Relaxed structures: TiSiC2

One point defect at a time was put into TiSiC2: C vacancy (site 6 of 8); Ti vacancy (site 2 of 4); Ti vacancy (site 3 of 4). The perfect cell has 48 atoms. Its lattice was held, and the atoms relaxed.

TiSiC2 (P3m1), relaxed in PBE (VASP):
{"group": "P3m1", "cell": {"a": 3.193, "c": 21.423}, "sites": [["C", "1a", 0, 0, 0.0922], ["C", "1a", 0, 0, 0.591], ["C", "1b", "1/3", "2/3", 0.2249], ["C", "1b", "1/3", "2/3", 0.4737], ["C", "1b", "1/3", "2/3", 0.842], ["C", "1c", "2/3", "1/3", 0.3574], ["C", "1c", "2/3", "1/3", 0.708], ["C", "1c", "2/3", "1/3", 0.9581], ["Si", "1a", 0, 0, 0.5018], ["Si", "1b", "1/3", "2/3", 0.3841], ["Si", "1c", "2/3", "1/3", 0.6196], ["Si", "1c", "2/3", "1/3", 0.869], ["Ti", "1a", 0, 0, 0.9963], ["Ti", "1b", "1/3", "2/3", 0.1288], ["Ti", "1b", "1/3", "2/3", 0.7449], ["Ti", "1c", "2/3", "1/3", 0.2602]]}

A neutral C vacancy (site 6 of 8) in TiSiC2 (P3m1), 48-atom cell, spin-polarized, relaxed in PBE (VASP):
{"group": "P31m", "cell": {"a": 5.531, "c": 21.423}, "sites": [["C", "1a", 0, 0, 0.5908], ["C", "2b", "1/3", "2/3", 0.0938], ["C", "2b", "1/3", "2/3", 0.5908], ["C", "3c", 0, 0.3261, 0.9596], ["C", "3c", 0, 0.3333, 0.7082], ["C", "3c", 0, 0.3333, 0.3562], ["C", "3c", 0, 0.666, 0.2227], ["C", "3c", 0, 0.6662, 0.843], ["C", "3c", 0, 0.6667, 0.4731], ["Si", "1a", 0, 0, 0.5013], ["Si", "2b", "1/3", "2/3", 0.5013], ["Si", "3c", 0, 0.3327, 0.8701], ["Si", "3c", 0, 0.3333, 0.6195], ["Si", "3c", 0, 0.6666, 0.3831], ["Ti", "1a", 0, 0, 0.9999], ["Ti", "2b", "1/3", "2/3", 0.9971], ["Ti", "3c", 0, 0.334, 0.2586], ["Ti", "3c", 0, 0.6665, 0.7454], ["Ti", "3c", 0, 0.6707, 0.129]]}

A neutral Ti vacancy (site 2 of 4) in TiSiC2 (P3m1), 48-atom cell, spin-polarized, relaxed in PBE (VASP):
{"group": "P31m", "cell": {"a": 5.531, "c": 21.423}, "sites": [["C", "1a", 0, 0, 0.2252], ["C", "1a", 0, 0, 0.4723], ["C", "1a", 0, 0, 0.8535], ["C", "2b", "1/3", "2/3", 0.225], ["C", "2b", "1/3", "2/3", 0.4721], ["C", "2b", "1/3", "2/3", 0.8444], ["C", "3c", 0, 0.3319, 0.5887], ["C", "3c", 0, 0.3331, 0.0933], ["C", "3c", 0, 0.6403, 0.7041], ["C", "3c", 0, 0.6634, 0.9603], ["C", "3c", 0, 0.6667, 0.3567], ["Si", "1a", 0, 0, 0.3827], ["Si", "2b", "1/3", "2/3", 0.3829], ["Si", "3c", 0, 0.3338, 0.5], ["Si", "3c", 0, 0.661, 0.8712], ["Si", "3c", 0, 0.666, 0.6175], ["Ti", "1a", 0, 0, 0.1293], ["Ti", "2b", "1/3", "2/3", 0.1292], ["Ti", "2b", "1/3", "2/3", 0.7467], ["Ti", "3c", 0, 0.3323, 0.9977], ["Ti", "3c", 0, 0.6666, 0.2597]]}

A neutral Ti vacancy (site 3 of 4) in TiSiC2 (P3m1), 48-atom cell, spin-polarized, relaxed in PBE (VASP):
{"group": "P31m", "cell": {"a": 5.531, "c": 21.423}, "sites": [["C", "1a", 0, 0, 0.3693], ["C", "1a", 0, 0, 0.708], ["C", "1a", 0, 0, 0.957], ["C", "2b", "1/3", "2/3", 0.3583], ["C", "2b", "1/3", "2/3", 0.7081], ["C", "2b", "1/3", "2/3", 0.9574], ["C", "3c", 0, 0.3326, 0.4747], ["C", "3c", 0, 0.3334, 0.8414], ["C", "3c", 0, 0.3384, 0.2228], ["C", "3c", 0, 0.6662, 0.5913], ["C", "3c", 0, 0.6668, 0.0907], ["Si", "1a", 0, 0, 0.6201], ["Si", "1a", 0, 0, 0.8686], ["Si", "2b", "1/3", "2/3", 0.6202], ["Si", "2b", "1/3", "2/3", 0.8688], ["Si", "3c", 0, 0.3408, 0.3839], ["Si", "3c", 0, 0.6676, 0.5024], ["Ti", "2b", "1/3", "2/3", 0.2587], ["Ti", "3c", 0, 0.3334, 0.745], ["Ti", "3c", 0, 0.337, 0.1287], ["Ti", "3c", 0, 0.6673, 0.9957]]}
